Relaxed structures: Cu2SnS3

In Cu2SnS3, every S atom was replaced by O or Te. Each began in the structure of Cu2SnS3, and the atoms and the lattice relaxed within its symmetry.

Cu2SnS3 (Cc), relaxed in revPBE+D3 (SIESTA):
{"group": "Cc", "cell": {"a": 6.657, "b": 11.505, "c": 6.688, "beta": 109.86}, "sites": [["Cu", "4a", 0.0113, 0.251, 0.5124], ["Cu", "4a", 0.0197, 0.4212, 0.0108], ["S", "4a", 0.1146, 0.4138, 0.3752], ["S", "4a", 0.1463, 0.2641, 0.876], ["S", "4a", 0.1522, 0.0903, 0.3988], ["Sn", "4a", 0.0031, 0.0948, 0.9977]]}

Cu2SnTe3 (Cc), relaxed in PBE (VASP):
{"group": "Cc", "cell": {"a": 7.582, "b": 13.106, "c": 7.598, "beta": 109.55}, "sites": [["Cu", "4a", 0.0073, 0.253, 0.5116], ["Cu", "4a", 0.024, 0.4176, 0.0133], ["Sn", "4a", 0.0034, 0.0895, 0.9974], ["Te", "4a", 0.1075, 0.4161, 0.3745], ["Te", "4a", 0.1469, 0.2637, 0.8722], ["Te", "4a", 0.1582, 0.0969, 0.4022]]}
